Relaxed structures: Cu2GaBS4

A uniaxial stress strained Cu2GaBS4 along [100]. Positive strain is tensile. The atoms and the rest of the lattice relaxed, so that the only stress is the imposed one.

Cu2GaBS4 (I-4), relaxed in HSE06 (our DFT code):
{"group": "I-4", "cell": {"a": 5.185, "c": 9.814}, "sites": [["B", "2c", 0, 0.5, 0.25], ["Cu", "2a", 0, 0, 0], ["Cu", "2d", 0, 0.5, 0.75], ["Ga", "2b", 0, 0, 0.5], ["S", "8g", 0.2172, 0.7175, 0.3626]]}

Cu2GaBS4 (I-4), relaxed in rev-vdW-DF2 (VASP):
{"group": "I-4", "cell": {"a": 5.152, "c": 9.884}, "sites": [["B", "2c", 0, 0.5, 0.25], ["Cu", "2a", 0, 0, 0], ["Cu", "2d", 0, 0.5, 0.75], ["Ga", "2b", 0, 0, 0.5], ["S", "8g", 0.2173, 0.2775, 0.1379]]}

Cu2GaBS4 (I-4), relaxed in r2SCAN+SOC (our DFT code):
{"group": "I-4", "cell": {"a": 5.138, "c": 9.85}, "sites": [["B", "2c", 0, 0.5, 0.25], ["Cu", "2a", 0, 0, 0], ["Cu", "2d", 0, 0.5, 0.75], ["Ga", "2b", 0, 0, 0.5], ["S", "8g", 0.2184, 0.2778, 0.1373]]}

Cu2GaBS4 (I-4), relaxed in LC-ωPBE (our DFT code):
{"group": "I-4", "cell": {"a": 5.118, "c": 9.729}, "sites": [["B", "2c", 0, 0.5, 0.25], ["Cu", "2a", 0, 0, 0], ["Cu", "2d", 0, 0.5, 0.75], ["Ga", "2b", 0, 0, 0.5], ["S", "8g", 0.2174, 0.7191, 0.3633]]}

Cu2GaBS4 (I-4), +1.5% uniaxial strain along [100], relaxed in HSE06 (our DFT code):
{"group": "C2", "cell": {"a": 7.373, "b": 9.755, "c": 5.164, "beta": 134.45}, "sites": [["B", "2b", 0, 0.7501, 0.5], ["Cu", "2a", 0, 0.0016, 0], ["Cu", "2b", 0, 0.2494, 0.5], ["Ga", "2a", 0, 0.4988, 0], ["S", "4c", 0.2155, 0.6373, 0.9332], ["S", "4c", 0.2169, 0.8627, 0.4993]]}

Cu2GaBS4 (I-4), +1.5% uniaxial strain along [100], relaxed in PBEsol (our DFT code):
{"group": "C2", "cell": {"a": 7.231, "b": 9.787, "c": 5.063, "beta": 134.42}, "sites": [["B", "2b", 0, 0.75, 0.5], ["Cu", "2a", 0, 0.0014, 0], ["Cu", "2b", 0, 0.2496, 0.5], ["Ga", "2a", 0, 0.4988, 0], ["S", "4c", 0.2171, 0.8622, 0.4911], ["S", "4c", 0.224, 0.6378, 0.942]]}

Cu2GaBS4 (I-4), +1.5% uniaxial strain along [100], relaxed in r2SCAN (our DFT code):
{"group": "C2", "cell": {"a": 7.304, "b": 9.795, "c": 5.115, "beta": 134.43}, "sites": [["B", "2b", 0, 0.75, 0.5], ["Cu", "2a", 0, 0.0015, 0], ["Cu", "2b", 0, 0.2495, 0.5], ["Ga", "2a", 0, 0.4988, 0], ["S", "4c", 0.2178, 0.8629, 0.4951], ["S", "4c", 0.2207, 0.6372, 0.9393]]}

Cu2GaBS4 (I-4), +1.5% uniaxial strain along [100], relaxed in rev-vdW-DF2 (VASP):
{"group": "C2", "cell": {"a": 7.322, "b": 9.827, "c": 5.127, "beta": 134.42}, "sites": [["B", "2b", 0, 0.75, 0.5], ["Cu", "2a", 0, 0.0016, 0], ["Cu", "2b", 0, 0.2495, 0.5], ["Ga", "2a", 0, 0.4988, 0], ["S", "4c", 0.2166, 0.8622, 0.4936], ["S", "4c", 0.221, 0.6378, 0.9385]]}

Cu2GaBS4 (I-4), +1.5% uniaxial strain along [100], relaxed in r2SCAN+SOC (our DFT code):
{"group": "C2", "cell": {"a": 7.303, "b": 9.794, "c": 5.115, "beta": 134.44}, "sites": [["B", "2b", 0, 0.75, 0.5], ["Cu", "2a", 0, 0.0014, 0], ["Cu", "2b", 0, 0.2495, 0.5], ["Ga", "2a", 0, 0.4989, 0], ["S", "4c", 0.2178, 0.8629, 0.4951], ["S", "4c", 0.2208, 0.6372, 0.9394]]}

Cu2GaBS4 (I-4), +1.5% uniaxial strain along [100], relaxed in LC-ωPBE (our DFT code):
{"group": "C2", "cell": {"a": 7.276, "b": 9.672, "c": 5.096, "beta": 134.44}, "sites": [["B", "2b", 0, 0.7501, 0.5], ["Cu", "2a", 0, 0.0016, 0], ["Cu", "2b", 0, 0.2494, 0.5], ["Ga", "2a", 0, 0.4988, 0], ["S", "4c", 0.2158, 0.6366, 0.9351], ["S", "4c", 0.2185, 0.8634, 0.5007]]}

Cu2GaBS4 (I-4), +3% uniaxial strain along [100], relaxed in HSE06 (our DFT code):
{"group": "C2", "cell": {"a": 7.414, "b": 9.697, "c": 5.145, "beta": 133.91}, "sites": [["B", "2b", 0, 0.7502, 0.5], ["Cu", "2a", 0, 0.0032, 0], ["Cu", "2b", 0, 0.2487, 0.5], ["Ga", "2a", 0, 0.4976, 0], ["S", "4c", 0.2139, 0.6372, 0.9317], ["S", "4c", 0.2163, 0.8629, 0.4984]]}

Cu2GaBS4 (I-4), +3% uniaxial strain along [100], relaxed in PBEsol (our DFT code):
{"group": "C2", "cell": {"a": 7.268, "b": 9.732, "c": 5.039, "beta": 133.85}, "sites": [["B", "2b", 0, 0.75, 0.5], ["Cu", "2a", 0, 0.0029, 0], ["Cu", "2b", 0, 0.2491, 0.5], ["Ga", "2a", 0, 0.4976, 0], ["S", "4c", 0.2165, 0.8624, 0.4899], ["S", "4c", 0.2225, 0.6378, 0.9408]]}

Cu2GaBS4 (I-4), +3% uniaxial strain along [100], relaxed in r2SCAN (our DFT code):
{"group": "C2", "cell": {"a": 7.342, "b": 9.738, "c": 5.093, "beta": 133.88}, "sites": [["B", "2b", 0, 0.7501, 0.5], ["Cu", "2a", 0, 0.003, 0], ["Cu", "2b", 0, 0.249, 0.5], ["Ga", "2a", 0, 0.4977, 0], ["S", "4c", 0.2172, 0.863, 0.494], ["S", "4c", 0.2192, 0.6371, 0.938]]}

Cu2GaBS4 (I-4), +3% uniaxial strain along [100], relaxed in rev-vdW-DF2 (VASP):
{"group": "C2", "cell": {"a": 7.36, "b": 9.77, "c": 5.104, "beta": 133.86}, "sites": [["B", "2b", 0, 0.7501, 0.5], ["Cu", "2a", 0, 0.0032, 0], ["Cu", "2b", 0, 0.2489, 0.5], ["Ga", "2a", 0, 0.4975, 0], ["S", "4c", 0.216, 0.8624, 0.4923], ["S", "4c", 0.2194, 0.6378, 0.9372]]}

Cu2GaBS4 (I-4), +3% uniaxial strain along [100], relaxed in r2SCAN+SOC (our DFT code):
{"group": "C2", "cell": {"a": 7.342, "b": 9.738, "c": 5.093, "beta": 133.88}, "sites": [["B", "2b", 0, 0.7501, 0.5], ["Cu", "2a", 0, 0.003, 0], ["Cu", "2b", 0, 0.249, 0.5], ["Ga", "2a", 0, 0.4977, 0], ["S", "4c", 0.2172, 0.863, 0.494], ["S", "4c", 0.2192, 0.6371, 0.938]]}

Cu2GaBS4 (I-4), +3% uniaxial strain along [100], relaxed in LC-ωPBE (our DFT code):
{"group": "C2", "cell": {"a": 7.316, "b": 9.616, "c": 5.075, "beta": 133.9}, "sites": [["B", "2b", 0, 0.7502, 0.5], ["Cu", "2a", 0, 0.0033, 0], ["Cu", "2b", 0, 0.2488, 0.5], ["Ga", "2a", 0, 0.4976, 0], ["S", "4c", 0.2141, 0.6365, 0.9337], ["S", "4c", 0.2179, 0.8636, 0.4997]]}

Cu2GaBS4 (I-4), +4.5% uniaxial strain along [100], relaxed in HSE06 (our DFT code):
{"group": "C2", "cell": {"a": 7.456, "b": 9.637, "c": 5.127, "beta": 133.39}, "sites": [["B", "2b", 0, 0.7503, 0.5], ["Cu", "2a", 0, 0.0048, 0], ["Cu", "2b", 0, 0.248, 0.5], ["Ga", "2a", 0, 0.4964, 0], ["S", "4c", 0.2121, 0.6371, 0.9301], ["S", "4c", 0.2157, 0.8631, 0.4974]]}

Cu2GaBS4 (I-4), +4.5% uniaxial strain along [100], relaxed in PBEsol (our DFT code):
{"group": "C2", "cell": {"a": 7.305, "b": 9.676, "c": 5.016, "beta": 133.29}, "sites": [["B", "2b", 0, 0.7501, 0.5], ["Cu", "2a", 0, 0.0045, 0], ["Cu", "2b", 0, 0.2486, 0.5], ["Ga", "2a", 0, 0.4963, 0], ["S", "4c", 0.2158, 0.8625, 0.4886], ["S", "4c", 0.221, 0.6377, 0.9395]]}

Cu2GaBS4 (I-4), +4.5% uniaxial strain along [100], relaxed in r2SCAN (our DFT code):
{"group": "C2", "cell": {"a": 7.383, "b": 9.682, "c": 5.073, "beta": 133.34}, "sites": [["B", "2b", 0, 0.7501, 0.5], ["Cu", "2a", 0, 0.0046, 0], ["Cu", "2b", 0, 0.2484, 0.5], ["Ga", "2a", 0, 0.4964, 0], ["S", "4c", 0.2165, 0.8632, 0.4929], ["S", "4c", 0.2176, 0.637, 0.9365]]}

Cu2GaBS4 (I-4), +4.5% uniaxial strain along [100], relaxed in rev-vdW-DF2 (VASP):
{"group": "C2", "cell": {"a": 7.399, "b": 9.713, "c": 5.082, "beta": 133.31}, "sites": [["B", "2b", 0, 0.7501, 0.5], ["Cu", "2a", 0, 0.0049, 0], ["Cu", "2b", 0, 0.2484, 0.5], ["Ga", "2a", 0, 0.4961, 0], ["S", "4c", 0.2153, 0.8626, 0.491], ["S", "4c", 0.2178, 0.6377, 0.9358]]}

Cu2GaBS4 (I-4), +4.5% uniaxial strain along [100], relaxed in r2SCAN+SOC (our DFT code):
{"group": "C2", "cell": {"a": 7.382, "b": 9.682, "c": 5.073, "beta": 133.34}, "sites": [["B", "2b", 0, 0.7501, 0.5], ["Cu", "2a", 0, 0.0045, 0], ["Cu", "2b", 0, 0.2484, 0.5], ["Ga", "2a", 0, 0.4965, 0], ["S", "4c", 0.2166, 0.8632, 0.4929], ["S", "4c", 0.2176, 0.637, 0.9366]]}

Cu2GaBS4 (I-4), +4.5% uniaxial strain along [100], relaxed in LC-ωPBE (our DFT code):
{"group": "C2", "cell": {"a": 7.357, "b": 9.559, "c": 5.056, "beta": 133.37}, "sites": [["B", "2b", 0, 0.7504, 0.5], ["Cu", "2a", 0, 0.005, 0], ["Cu", "2b", 0, 0.2481, 0.5], ["Ga", "2a", 0, 0.4963, 0], ["S", "4c", 0.2124, 0.6363, 0.9321], ["S", "4c", 0.2173, 0.8638, 0.4987]]}

Cu2GaBS4 (I-4), +4.5% uniaxial strain along [100], other dimensions held, relaxed in HSE06 (our DFT code):
{"group": "C2", "cell": {"a": 7.5, "b": 9.814, "c": 5.185, "beta": 133.74}, "sites": [["B", "2b", 0, 0.7502, 0.5], ["Cu", "2a", 0, 0.0035, 0], ["Cu", "2b", 0, 0.2486, 0.5], ["Ga", "2a", 0, 0.4975, 0], ["S", "4c", 0.2117, 0.6372, 0.9294], ["S", "4c", 0.216, 0.8629, 0.4998]]}

Cu2GaBS4 (I-4), +4.5% uniaxial strain along [100], other dimensions held, relaxed in PBEsol (our DFT code):
{"group": "C2", "cell": {"a": 7.36, "b": 9.842, "c": 5.088, "beta": 133.74}, "sites": [["B", "2b", 0, 0.75, 0.5], ["Cu", "2a", 0, 0.0032, 0], ["Cu", "2b", 0, 0.2491, 0.5], ["Ga", "2a", 0, 0.4975, 0], ["S", "4c", 0.2161, 0.8623, 0.4905], ["S", "4c", 0.2213, 0.6378, 0.9392]]}

Cu2GaBS4 (I-4), +4.5% uniaxial strain along [100], other dimensions held, relaxed in r2SCAN (our DFT code):
{"group": "C2", "cell": {"a": 7.432, "b": 9.851, "c": 5.138, "beta": 133.74}, "sites": [["B", "2b", 0, 0.7501, 0.5], ["Cu", "2a", 0, 0.0033, 0], ["Cu", "2b", 0, 0.2488, 0.5], ["Ga", "2a", 0, 0.4976, 0], ["S", "4c", 0.2169, 0.863, 0.495], ["S", "4c", 0.2176, 0.6371, 0.9361]]}

Cu2GaBS4 (I-4), +4.5% uniaxial strain along [100], other dimensions held, relaxed in rev-vdW-DF2 (VASP):
{"group": "C2", "cell": {"a": 7.452, "b": 9.883, "c": 5.152, "beta": 133.74}, "sites": [["B", "2b", 0, 0.7501, 0.5], ["Cu", "2a", 0, 0.0034, 0], ["Cu", "2b", 0, 0.2488, 0.5], ["Ga", "2a", 0, 0.4974, 0], ["S", "4c", 0.2155, 0.8623, 0.493], ["S", "4c", 0.218, 0.6378, 0.9354]]}

Cu2GaBS4 (I-4), +4.5% uniaxial strain along [100], other dimensions held, relaxed in r2SCAN+SOC (our DFT code):
{"group": "C2", "cell": {"a": 7.431, "b": 9.85, "c": 5.138, "beta": 133.74}, "sites": [["B", "2b", 0, 0.7501, 0.5], ["Cu", "2a", 0, 0.0033, 0], ["Cu", "2b", 0, 0.2488, 0.5], ["Ga", "2a", 0, 0.4976, 0], ["S", "4c", 0.2169, 0.863, 0.495], ["S", "4c", 0.2176, 0.6371, 0.9361]]}

Cu2GaBS4 (I-4), +4.5% uniaxial strain along [100], other dimensions held, relaxed in LC-ωPBE (our DFT code):
{"group": "C2", "cell": {"a": 7.402, "b": 9.729, "c": 5.118, "beta": 133.74}, "sites": [["B", "2b", 0, 0.7503, 0.5], ["Cu", "2a", 0, 0.0036, 0], ["Cu", "2b", 0, 0.2486, 0.5], ["Ga", "2a", 0, 0.4974, 0], ["S", "4c", 0.2119, 0.6364, 0.9315], ["S", "4c", 0.2178, 0.8636, 0.5013]]}
